Trigonal Rh4As4Se3S from first principles

This crystal was derived from RhAsS (P213) by replacing 75% of the S by Se in an ordered pattern.

Structure relaxed by HSE06 in our DFT code. Also run on that structure: G0W0@r2SCAN (VASP). Relaxed separately: r2SCAN (our DFT code).

Computing times, on virtual CPUs of a shared AMD EPYC server
Method | k-points | One run
HSE06 (our DFT code) | 3×3×3 | 59 s on 2 CPUs
r2SCAN (our DFT code) | 5×5×5 | 78 s on 1 CPU
r2SCAN+rVV10 (VASP) | 5×5×5 | not given
DD-r2SCANH (our DFT code) | 3×3×3 | 59 s on 2 CPUs
G0W0@r2SCAN (VASP) | 3×3×3 | not given
evGW0@PBEsol (VASP) | 2×2×2 | not given
One run is the wall time to compute the 12-atom cell from scratch, at fixed geometry with those k-points, plus any analysis of its bands, orbitals and charges, which differs between methods. One run of DD-r2SCANH (our DFT code) leaves out the run for its permittivity. Semilocal runs correct the energies, forces and stresses of HSE06 (our DFT code) for a coarse k-mesh, and a single run's time leaves them out.

The G0W0@r2SCAN k-mesh misses a band edge, which was reached by a step of 0.20 eV along the r2SCAN bands. The formation energy's elemental references include the S8 molecule. The HSE06 k-mesh is coarse, which can put its gap about 0.05 eV off.

The crystal is trigonal (R3). Its primitive cell in POSCAR format:
Rh4As4Se3S
1.0
5.8937 -0.0155 0.0155
-0.0155 5.8937 -0.0155
0.0155 -0.0155 5.8937
Se S As Rh
3 1 4 4
Direct
0.8666 0.8672 0.8666
0.6328 0.1334 0.3666
0.3666 0.6334 0.1328
0.1366 0.3634 0.6366
0.6322 0.6301 0.6305
0.8699 0.3695 0.1322
0.1305 0.8678 0.3699
0.3632 0.1368 0.8632
0.2448 0.2482 0.2516
0.2518 0.7484 0.7448
0.7516 0.2552 0.7518
0.7534 0.7466 0.2534

Property | HSE06 | G0W0@r2SCAN | r2SCAN
Band gap (eV) | 1.60 | 1.74 | 1.10
Formation energy (eV/atom) | −0.812 | n/a | −0.680
Volume per atom (Å³) | 17.06 | n/a | 17.39
Harmonic-mean electron mass (m_e) | n/a | n/a | 0.448

In HSE06 the gap is indirect. The self-consistent evGW0@PBEsol in the program VASP gives a band gap of 1.65 eV.

At 0 K, HSE06 finds no imaginary vibration at the zone centre. Its HSE06 energy of mixing from RhAsS and RhAsSe in the P213 structure is +9 meV/atom.